Relaxed structures: MgSn3O4

In MgSn3O4, every Mg atom was replaced by Zn or Cd. Each began in the structure of MgSn3O4, and the atoms and the lattice relaxed within its symmetry.

MgSn3O4 (P4mm), unstable to distortion according to a learned potential, relaxed in r2SCAN+rVV10 (VASP):
{"group": "P4mm", "cell": {"a": 3.812, "c": 9.479}, "sites": [["Mg", "1b", 0.5, 0.5, 0.944], ["O", "2c", 0, 0.5, 0.4915], ["O", "2c", 0, 0.5, 0.9955], ["Sn", "1a", 0, 0, 0.1088], ["Sn", "1a", 0, 0, 0.6078], ["Sn", "1b", 0.5, 0.5, 0.3654]]}

MgSn3O4 (P4mm), unstable to distortion according to a learned potential, relaxed in optB88-vdW (SIESTA):
{"group": "P4mm", "cell": {"a": 3.937, "c": 9.535}, "sites": [["Mg", "1b", 0.5, 0.5, 0.9373], ["O", "2c", 0, 0.5, 0.5004], ["O", "2c", 0, 0.5, 0.9825], ["Sn", "1a", 0, 0, 0.1008], ["Sn", "1a", 0, 0, 0.6213], ["Sn", "1b", 0.5, 0.5, 0.375]]}

ZnSn3O4 (P4mm), unstable to distortion according to a learned potential, relaxed in optB88-vdW (SIESTA):
{"group": "P4mm", "cell": {"a": 3.929, "c": 9.409}, "sites": [["O", "2c", 0, 0.5, 0.5049], ["O", "2c", 0, 0.5, 0.9784], ["Sn", "1a", 0, 0, 0.0999], ["Sn", "1a", 0, 0, 0.6292], ["Sn", "1b", 0.5, 0.5, 0.379], ["Zn", "1b", 0.5, 0.5, 0.9254]]}

CdSn3O4 (P4mm), unstable to distortion according to a learned potential, relaxed in r2SCAN+rVV10 (VASP):
{"group": "P4mm", "cell": {"a": 3.851, "c": 9.284}, "sites": [["Cd", "1b", 0.5, 0.5, 0.8902], ["O", "2c", 0, 0.5, 0.0039], ["O", "2c", 0, 0.5, 0.5025], ["Sn", "1a", 0, 0, 0.1119], ["Sn", "1a", 0, 0, 0.6151], ["Sn", "1b", 0.5, 0.5, 0.37]]}

CdSn3O4 (P4mm), unstable to distortion according to a learned potential, relaxed in optB88-vdW (SIESTA):
{"group": "P4mm", "cell": {"a": 4.009, "c": 9.384}, "sites": [["Cd", "1b", 0.5, 0.5, 0.8947], ["O", "2c", 0, 0.5, 0.5055], ["O", "2c", 0, 0.5, 0.9938], ["Sn", "1a", 0, 0, 0.1063], ["Sn", "1a", 0, 0, 0.6225], ["Sn", "1b", 0.5, 0.5, 0.3778]]}

CdSn3O4 (P4mm), held on the lattice of MgSn3O4, relaxed in optB88-vdW (SIESTA):
{"group": "P4mm", "cell": {"a": 3.937, "c": 9.537}, "sites": [["Cd", "1b", 0.5, 0.5, 0.8915], ["O", "2c", 0, 0.5, 0.5051], ["O", "2c", 0, 0.5, 0.996], ["Sn", "1a", 0, 0, 0.1082], ["Sn", "1a", 0, 0, 0.6223], ["Sn", "1b", 0.5, 0.5, 0.376]]}
